Relaxed structures: Sc3Cu

Films of Sc3Cu with (010) faces were cut to different thicknesses. Each has the bulk's composition, and bare surfaces. The in-plane lattice was held at the bulk's, and all atoms relaxed.

Sc3Cu (Pnma), relaxed in r2SCAN:
{"group": "Pnma", "cell": {"a": 6.248, "b": 8.808, "c": 6.077}, "sites": [["Cu", "4c", 0.0535, 0.75, 0.4753], ["Sc", "4c", 0.0158, 0.25, 0.1114], ["Sc", "8d", 0.2131, 0.0567, 0.7103]]}

Sc3Cu (Pnma), relaxed in PBEsol:
{"group": "Pnma", "cell": {"a": 6.155, "b": 8.671, "c": 6.035}, "sites": [["Cu", "4c", 0.0526, 0.75, 0.4776], ["Sc", "4c", 0.0122, 0.25, 0.107], ["Sc", "8d", 0.2129, 0.0539, 0.7109]]}

Sc3Cu (Pnma), relaxed in r2SCAN+D3(BJ)-ATM:
{"group": "Pnma", "cell": {"a": 6.202, "b": 8.75, "c": 6.056}, "sites": [["Cu", "4c", 0.0502, 0.75, 0.4771], ["Sc", "4c", 0.0144, 0.25, 0.1096], ["Sc", "8d", 0.2148, 0.0558, 0.7119]]}

The (010) surface of Sc3Cu (Pnma), 4.3 Å film, relaxed in r2SCAN:
8
Lattice="6.077 0 0 0 6.2471 0 0 0 16.4016" pbc="T T F"
Sc 1.118 1.81 6.606
Sc 1.921 4.934 6.606
Cu 2.736 0.47 8.201
Sc 3.864 2.88 8.201
Cu 0.303 3.593 8.201
Sc 5.252 6.004 8.201
Sc 1.118 1.81 9.795
Sc 1.921 4.934 9.795

The (010) surface of Sc3Cu (Pnma), 4.3 Å film, relaxed in PBEsol:
8
Lattice="6.0352 0 0 0 6.1554 0 0 0 16.4016" pbc="T T F"
Sc 1.106 1.774 6.613
Sc 1.912 4.851 6.613
Cu 2.716 0.462 8.201
Sc 3.82 2.859 8.201
Cu 0.301 3.539 8.201
Sc 5.233 5.937 8.201
Sc 1.106 1.774 9.789
Sc 1.912 4.851 9.789

The (010) surface of Sc3Cu (Pnma), 4.3 Å film, relaxed in r2SCAN+D3(BJ)-ATM:
8
Lattice="6.0547 0 0 0 6.2012 0 0 0 16.4016" pbc="T T F"
Sc 1.104 1.796 6.598
Sc 1.923 4.897 6.598
Cu 2.723 0.467 8.201
Sc 3.849 2.861 8.201
Cu 0.304 3.567 8.201
Sc 5.233 5.961 8.201
Sc 1.104 1.796 9.803
Sc 1.923 4.897 9.803

The (010) surface of Sc3Cu (Pnma), 8.7 Å film, relaxed in r2SCAN:
16
Lattice="6.077 0 0 0 6.2471 0 0 0 20.7384" pbc="T T F"
Sc 1.313 1.746 6.684
Sc 1.726 4.87 6.684
Sc 3.77 3.002 8.054
Sc 5.346 6.126 8.054
Cu 2.851 0.309 8.311
Cu 0.188 3.432 8.311
Sc 1.306 1.755 9.951
Sc 1.733 4.878 9.951
Sc 4.344 1.369 10.787
Sc 4.771 4.492 10.787
Cu 5.889 2.815 12.428
Cu 3.226 5.939 12.428
Sc 0.731 0.121 12.684
Sc 2.307 3.245 12.684
Sc 4.351 1.377 14.054
Sc 4.764 4.501 14.054

The (010) surface of Sc3Cu (Pnma), 8.7 Å film, relaxed in PBEsol:
16
Lattice="6.0352 0 0 0 6.1554 0 0 0 20.7384" pbc="T T F"
Sc 1.279 1.737 6.717
Sc 1.739 4.815 6.717
Sc 3.729 2.963 8.085
Sc 5.324 6.041 8.085
Cu 2.831 0.326 8.336
Cu 0.186 3.404 8.336
Sc 1.282 1.742 9.971
Sc 1.736 4.819 9.971
Sc 4.299 1.336 10.767
Sc 4.753 4.414 10.767
Cu 5.849 2.752 12.402
Cu 3.204 5.83 12.402
Sc 0.711 0.115 12.653
Sc 2.307 3.192 12.653
Sc 4.296 1.341 14.021
Sc 4.756 4.419 14.021

The (010) surface of Sc3Cu (Pnma), 8.7 Å film, relaxed in r2SCAN+D3(BJ)-ATM:
16
Lattice="6.0547 0 0 0 6.2012 0 0 0 20.7384" pbc="T T F"
Sc 1.319 1.714 6.694
Sc 1.708 4.815 6.694
Sc 3.747 2.985 8.06
Sc 5.335 6.086 8.06
Cu 2.851 0.272 8.331
Cu 0.176 3.373 8.331
Sc 1.324 1.717 9.961
Sc 1.703 4.818 9.961
Sc 4.352 1.384 10.777
Sc 4.73 4.484 10.777
Cu 5.879 2.828 12.408
Cu 3.203 5.929 12.408
Sc 0.72 0.115 12.678
Sc 2.308 3.216 12.678
Sc 4.347 1.386 14.045
Sc 4.735 4.487 14.045

The (010) surface of Sc3Cu (Pnma), 13.0 Å film, relaxed in r2SCAN:
24
Lattice="6.077 0 0 0 6.2471 0 0 0 25.0752" pbc="T T F"
Sc 1.295 1.778 6.606
Sc 1.744 4.901 6.606
Sc 3.775 3.006 8.03
Sc 5.341 6.13 8.03
Cu 2.846 0.356 8.229
Cu 0.193 3.479 8.229
Sc 1.271 1.788 9.853
Sc 1.768 4.911 9.853
Sc 4.312 1.344 10.789
Sc 4.804 4.467 10.789
Sc 0.658 0.127 12.538
Cu 5.917 2.795 12.538
Sc 2.38 3.25 12.538
Cu 3.198 5.918 12.538
Sc 4.312 1.344 14.286
Sc 4.804 4.467 14.286
Sc 1.271 1.788 15.222
Sc 1.768 4.911 15.222
Cu 2.846 0.356 16.846
Cu 0.193 3.479 16.846
Sc 3.775 3.006 17.046
Sc 5.341 6.13 17.046
Sc 1.295 1.778 18.469
Sc 1.744 4.901 18.469

The (010) surface of Sc3Cu (Pnma), 13.0 Å film, relaxed in PBEsol:
24
Lattice="6.0352 0 0 0 6.1554 0 0 0 25.0752" pbc="T T F"
Sc 1.27 1.753 6.683
Sc 1.748 4.831 6.683
Sc 3.726 2.972 8.104
Sc 5.327 6.05 8.104
Cu 2.831 0.35 8.302
Cu 0.186 3.428 8.302
Sc 1.265 1.754 9.916
Sc 1.752 4.832 9.916
Sc 4.288 1.328 10.802
Sc 4.765 4.406 10.802
Sc 0.629 0.101 12.538
Cu 5.892 2.763 12.538
Sc 2.389 3.179 12.538
Cu 3.16 5.841 12.538
Sc 4.288 1.328 14.274
Sc 4.765 4.406 14.274
Sc 1.265 1.754 15.159
Sc 1.752 4.832 15.159
Cu 2.831 0.35 16.774
Cu 0.186 3.428 16.774
Sc 3.726 2.972 16.971
Sc 5.327 6.05 16.971
Sc 1.27 1.753 18.393
Sc 1.748 4.831 18.393

The (010) surface of Sc3Cu (Pnma), 13.0 Å film, relaxed in r2SCAN+D3(BJ)-ATM:
24
Lattice="6.0547 0 0 0 6.2012 0 0 0 25.0752" pbc="T T F"
Sc 1.294 1.758 6.627
Sc 1.733 4.859 6.627
Sc 3.754 2.991 8.048
Sc 5.328 6.091 8.048
Cu 2.843 0.337 8.259
Cu 0.184 3.437 8.259
Sc 1.278 1.763 9.877
Sc 1.749 4.864 9.877
Sc 4.308 1.351 10.792
Sc 4.774 4.451 10.792
Sc 0.645 0.121 12.538
Cu 5.907 2.801 12.538
Sc 2.382 3.222 12.538
Cu 3.175 5.902 12.538
Sc 4.308 1.351 14.283
Sc 4.774 4.451 14.283
Sc 1.278 1.763 15.199
Sc 1.749 4.864 15.199
Cu 2.843 0.337 16.816
Cu 0.184 3.437 16.816
Sc 3.754 2.991 17.027
Sc 5.328 6.091 17.027
Sc 1.294 1.758 18.448
Sc 1.733 4.859 18.448
